Orthorhombic SrAg2GaAl from first principles

This crystal was built from SrAg2GaSn (Imm2) by replacing Sn by Al.

How was it computed?
Our DFT code relaxed the cell in r2SCAN, with our DFT code's soft PAW datasets, plane waves to 500 eV, Gaussian smearing of 0.1 eV. A copy was also relaxed with PBEsol (our DFT code).

Computing times, on virtual CPUs of a shared AMD EPYC server
Method | k-points | One run
r2SCAN (our DFT code) | 8×8×8 | 74 s on 1 CPU
PBEsol (our DFT code) | 8×8×8 | 43 s on 1 CPU
r2SCAN+D3(BJ) (our DFT code) | 8×8×8 | 72 s on 1 CPU
HSE06 (our DFT code) | 7×7×7 | 2 min on 4 CPUs
One run is the wall time to compute the 5-atom cell from scratch, at fixed geometry with those k-points, plus any analysis of its bands, orbitals and charges, which differs between methods.

The plasma energy is the unscreened one, from the bands' slopes on the Fermi surface, which was sampled on a fine grid of its own, and not on the k-mesh. It is not the plasmon's energy, which is shifted by transitions between bands. Among metals that have been measured, Drude fits to optical data mostly come within 10% of such values for simple and noble metals. They are up to about 40% lower for transition metals and their compounds, and lower still for strongly correlated ones. The mean over directions is a root mean square. The product ρλ of resistivity and mean free path follows from the Fermi surface alone, which was sampled on a fine grid of its own, and not on the k-mesh. It assumes one mean free path λ for all electrons, and gives neither ρ nor λ by itself. The smaller it is, the less resistivity a thin film's or wire's surfaces add. As a guide to real films it is rough: among metals that have been measured, fits to resistivity against thickness match it for some, and are larger for most, at times tenfold. The mean over directions is a harmonic one.

What does the calculation predict?
Property | Method and value
Formation energy (eV/atom) | r2SCAN gives −0.301, PBEsol gives −0.289
Volume per atom (Å³) | r2SCAN gives 22.12, PBEsol gives 21.45
Drude plasma energy (mean over directions), in eV | r2SCAN gives 5.10, PBEsol gives 5.30
Resistivity times mean free path, ρλ (mean over directions), in 10⁻¹⁶ Ω m² | r2SCAN gives 16.3, PBEsol gives 13.6

It has no band gap in r2SCAN. It has none in HSE06 either.

What is known of its stability?
At 0 K, PBEsol in the program VASP finds no imaginary vibration at the zone centre.

Where are the atoms?
The crystal is orthorhombic (Imm2). Its primitive cell in extended XYZ format, in Å:
5
Lattice="-4.4377 0 0 0 4.5563 0 2.2189 -2.2781 -5.4701" pbc="T T T"
Ga 0 0 -4.151
Sr 0 0 -0.01
Ag -2.219 2.278 -1.279
Ag 0 2.278 -2.92
Al -2.219 0 -2.745